Relaxed structures: MgCu2P2O8

One point defect at a time was put into MgCu2P2O8: O vacancy (site 2 of 4); O vacancy (site 3 of 4); Cu vacancy (site 1 of 2). The perfect cell has 52 atoms. Its lattice was held, and the atoms relaxed.

MgCu2P2O8 (C2), spin-polarized, relaxed in r2SCAN:
{"group": "C2", "cell": {"a": 5.51, "b": 9.499, "c": 6.058, "beta": 116.24}, "sites": [["Cu", "2a", 0, 0.9997, 0], ["Cu", "2b", 0, 0.2338, 0.5], ["Mg", "2a", 0, 0.3462, 0], ["O", "4c", 0.0431, 0.9921, 0.3225], ["O", "4c", 0.1029, 0.5358, 0.8619], ["O", "4c", 0.2343, 0.7396, 0.1569], ["O", "4c", 0.2494, 0.7982, 0.6456], ["P", "2a", 0, 0.6381, 0], ["P", "2b", 0, 0.8933, 0.5]]}

MgCu2P2O8 (C2), spin-polarized, relaxed in PBEsol:
{"group": "C2", "cell": {"a": 5.498, "b": 9.521, "c": 6.059, "beta": 116.08}, "sites": [["Cu", "2a", 0, 0.9992, 0], ["Cu", "2b", 0, 0.2341, 0.5], ["Mg", "2a", 0, 0.3456, 0], ["O", "4c", 0.0424, 0.9932, 0.3217], ["O", "4c", 0.1037, 0.5352, 0.8608], ["O", "4c", 0.2346, 0.7402, 0.1578], ["O", "4c", 0.2495, 0.2977, 0.3543], ["P", "2a", 0, 0.6379, 0], ["P", "2b", 0, 0.8933, 0.5]]}

A neutral O vacancy (site 2 of 4) in MgCu2P2O8 (C2), 52-atom cell, spin-polarized, relaxed in PBEsol (doubtful):
51
Lattice="5.4195 4.7607 -5.435 5.4195 -4.7607 -5.435 -5.5762 4.7607 -5.449" pbc="T T T"
O 4.825 4.608 -14.656
P 4 3.846 -13.611
O 3.253 5.004 -12.853
O 4.881 3.07 -12.628
O 1.819 2.462 -11.741
O 0.808 5.269 -11.682
O 7.101 2.281 -11.514
Mg 0.056 3.434 -11.013
Cu 2.697 4.855 -11.046
P 2.652 1.401 -10.932
P 7.974 1.255 -10.706
Mg 5.275 2.955 -10.684
O 4.759 4.898 -10.447
O 1.62 0.442 -10.277
O 7.004 0.166 -10.153
O 3.49 2.236 -9.927
O 0.518 6.91 -9.795
O 4.45 -0.282 -9.277
O 2.172 4.641 -9.25
O 0.358 2.907 -9.098
O 5.732 2.817 -8.738
P 1.346 3.794 -8.28
Cu -1.136 1.838 -8.232
P 3.771 -0.984 -8.098
Cu 3.967 2.179 -8.038
Cu 1.166 6.688 -7.948
O 2.232 2.926 -7.354
O 0.575 4.817 -7.378
O 2.999 0.159 -7.323
O 4.697 -1.769 -7.183
O -3.455 3.099 -7.008
O -0.206 2.033 -6.624
O -1.824 5.343 -6.379
O 4.509 2.374 -6.188
O 3.527 5.147 -6.129
Cu 5.37 -4.513 -5.6
Cu -0.173 4.678 -5.578
Cu 2.465 -0.002 -5.536
P 0.369 1.154 -5.523
P 5.341 1.304 -5.402
Mg 2.714 3.284 -5.412
Mg -3.363 3.285 -5.073
O 4.409 0.216 -4.848
O 1.025 2.144 -4.538
O 3.328 -2.647 -4.28
O 2.122 -0.248 -3.726
O 3.172 2.899 -3.456
O -2.678 2.795 -3.312
Cu 1.643 1.886 -2.69
P 1.301 -0.953 -2.626
O 0.551 0.297 -1.989

A neutral O vacancy (site 3 of 4) in MgCu2P2O8 (C2), 52-atom cell, spin-polarized, relaxed in r2SCAN:
51
Lattice="5.4359 4.7493 -5.4307 5.4359 -4.7493 -5.4307 -5.5843 4.7493 -5.4361" pbc="T T T"
O 4.709 4.948 -14.515
P 4.039 3.746 -13.76
O 5.168 2.888 -13.137
O 3.295 4.348 -12.577
O 7.174 2.087 -11.831
O 0.856 5.001 -11.62
Mg 5.499 3.204 -11.191
O 4.079 1.634 -11.024
P 8.12 1.339 -10.869
O 1.746 2.556 -10.815
Mg -0.189 3.323 -10.77
Cu 2.594 4.661 -10.797
O 2.064 0.1 -10.533
Cu 5.438 0.233 -10.536
P 2.697 1.47 -10.379
O 0.74 7.081 -10.246
O 4.357 5.069 -10.078
O 7.303 0.506 -9.869
O 5.997 2.991 -9.275
O 1.837 4.848 -8.932
O 4.632 0.129 -8.821
O 0.124 3.023 -8.809
Cu 3.58 1.638 -8.273
Cu -1.597 2.018 -8.27
Cu 1.274 6.728 -8.343
P 3.994 -1.102 -8.066
P 1.22 3.733 -8.048
O 2.321 2.748 -7.547
O -3.263 2.925 -7.467
O 5.078 -1.93 -7.331
O 3.109 -0.4 -7.064
O 4.68 2.108 -6.652
O 0.754 4.301 -6.72
O -1.132 2.117 -6.366
O 3.562 5.052 -6.167
O 0.833 0.371 -6.145
P 5.458 1.306 -5.632
P -0.199 1.292 -5.456
Mg -2.837 2.979 -5.512
Mg 2.359 3.418 -5.462
Cu 5.387 4.626 -5.45
Cu 2.656 0.154 -5.326
O 4.509 0.425 -4.776
O 3.56 -2.344 -4.724
O 0.616 2.346 -4.641
O 3.355 2.928 -3.858
O -2.213 2.777 -3.616
O 2.08 0.241 -3.513
P 1.329 -0.969 -2.826
Cu 0.833 1.606 -2.823
O 0.486 -0.11 -1.836

A neutral O vacancy (site 3 of 4) in MgCu2P2O8 (C2), 52-atom cell, spin-polarized, relaxed in PBEsol:
51
Lattice="5.4195 4.7607 -5.435 5.4195 -4.7607 -5.435 -5.5762 4.7607 -5.449" pbc="T T T"
O 4.699 4.998 -14.537
P 4.023 3.777 -13.787
O 5.157 2.932 -13.136
O 3.25 4.391 -12.621
O 7.138 2.076 -11.849
O 0.841 5.013 -11.637
Mg 5.477 3.228 -11.189
O 4.065 1.606 -11.055
P 8.097 1.333 -10.88
O 1.753 2.586 -10.798
Mg -0.2 3.332 -10.788
Cu 2.573 4.683 -10.814
O 2.012 0.103 -10.537
Cu 5.44 0.281 -10.546
P 2.684 1.468 -10.374
O 0.71 7.109 -10.255
O 4.344 5.042 -10.107
O 7.28 0.488 -9.871
O 5.98 2.979 -9.281
O 1.82 4.889 -8.934
O 4.627 0.142 -8.835
O 0.094 3.051 -8.821
Cu 1.224 6.711 -8.354
Cu 3.56 1.619 -8.279
Cu -1.603 1.991 -8.286
P 3.987 -1.111 -8.084
P 1.207 3.748 -8.059
O 2.321 2.755 -7.576
O -3.244 2.935 -7.477
O 5.076 -1.942 -7.342
O 3.096 -0.403 -7.077
O 4.645 2.114 -6.666
O 0.762 4.284 -6.699
O -1.133 2.125 -6.375
O 0.844 0.381 -6.167
O 3.572 5.056 -6.172
P 5.425 1.312 -5.634
P -0.202 1.292 -5.465
Mg -2.841 2.982 -5.516
Mg 2.374 3.407 -5.488
Cu 5.402 4.668 -5.444
Cu 2.639 0.157 -5.337
O 4.477 0.421 -4.772
O 3.54 -2.345 -4.726
O 0.608 2.346 -4.63
O 3.379 2.937 -3.882
O -2.199 2.777 -3.637
O 2.076 0.248 -3.519
P 1.331 -0.979 -2.83
Cu 0.786 1.57 -2.847
O 0.475 -0.114 -1.838

A neutral Cu vacancy (site 1 of 2) in MgCu2P2O8 (C2), 52-atom cell, spin-polarized, relaxed in r2SCAN:
{"group": "C2", "cell": {"a": 15.368, "b": 9.499, "c": 10.868, "beta": 134.19}, "sites": [["Cu", "2b", 0, 0.4913, 0.5], ["Cu", "4c", 0.119, 0.6969, 0.3876], ["Cu", "4c", 0.1205, 0.2514, 0.8699], ["Cu", "4c", 0.2479, 0.0113, 0.7693], ["Mg", "2a", 0, 0.3095, 0], ["Mg", "2b", 0, 0.8606, 0.5], ["Mg", "4c", 0.12, 0.8983, 0.1852], ["O", "4c", 0.0293, 0.8132, 0.7148], ["O", "4c", 0.0442, 0.2932, 0.2297], ["O", "4c", 0.0528, 0.2594, 0.6451], ["O", "4c", 0.0622, 0.9389, 0.9493], ["O", "4c", 0.0671, 0.7008, 0.1571], ["O", "4c", 0.0749, 0.4977, 0.4091], ["O", "4c", 0.0868, 0.5046, 0.0174], ["O", "4c", 0.0957, 0.0504, 0.545], ["O", "4c", 0.153, 0.7545, 0.5931], ["O", "4c", 0.1592, 0.5446, 0.7379], ["O", "4c", 0.1684, 0.2345, 0.0856], ["O", "4c", 0.1783, 0.0043, 0.8683], ["O", "4c", 0.1864, 0.079, 0.2819], ["O", "4c", 0.1976, 0.4837, 0.3451], ["O", "4c", 0.2209, 0.7774, 0.0348], ["O", "4c", 0.241, 0.31, 0.555], ["P", "2a", 0, 0.6044, 0], ["P", "2b", 0, 0.1543, 0.5], ["P", "4c", 0.1259, 0.8838, 0.8948], ["P", "4c", 0.1405, 0.3913, 0.3866], ["P", "4c", 0.2382, 0.6462, 0.7439]]}

A neutral Cu vacancy (site 1 of 2) in MgCu2P2O8 (C2), 52-atom cell, spin-polarized, relaxed in PBEsol (doubtful):
{"group": "C2", "cell": {"a": 15.35, "b": 9.521, "c": 10.885, "beta": 134.26}, "sites": [["Cu", "2b", 0, 0.4903, 0.5], ["Cu", "4c", 0.1172, 0.7005, 0.3845], ["Cu", "4c", 0.1208, 0.2494, 0.8695], ["Cu", "4c", 0.2476, 0.0095, 0.7661], ["Mg", "2a", 0, 0.307, 0], ["Mg", "2b", 0, 0.8601, 0.5], ["Mg", "4c", 0.1221, 0.8962, 0.185], ["O", "4c", 0.0321, 0.812, 0.7147], ["O", "4c", 0.043, 0.2941, 0.2294], ["O", "4c", 0.0524, 0.2606, 0.645], ["O", "4c", 0.0614, 0.9392, 0.9471], ["O", "4c", 0.0653, 0.7005, 0.1562], ["O", "4c", 0.0727, 0.5016, 0.4099], ["O", "4c", 0.0886, 0.5013, 0.021], ["O", "4c", 0.096, 0.0496, 0.5444], ["O", "4c", 0.1551, 0.7572, 0.5934], ["O", "4c", 0.157, 0.5421, 0.7323], ["O", "4c", 0.1689, 0.2311, 0.0844], ["O", "4c", 0.1803, 0.0062, 0.8692], ["O", "4c", 0.1837, 0.0792, 0.2803], ["O", "4c", 0.1963, 0.4869, 0.348], ["O", "4c", 0.2221, 0.7793, 0.0384], ["O", "4c", 0.2383, 0.3096, 0.5574], ["P", "2a", 0, 0.6027, 0], ["P", "2b", 0, 0.1545, 0.5], ["P", "4c", 0.1267, 0.8845, 0.8941], ["P", "4c", 0.1391, 0.3914, 0.3888], ["P", "4c", 0.2381, 0.646, 0.7416]]}
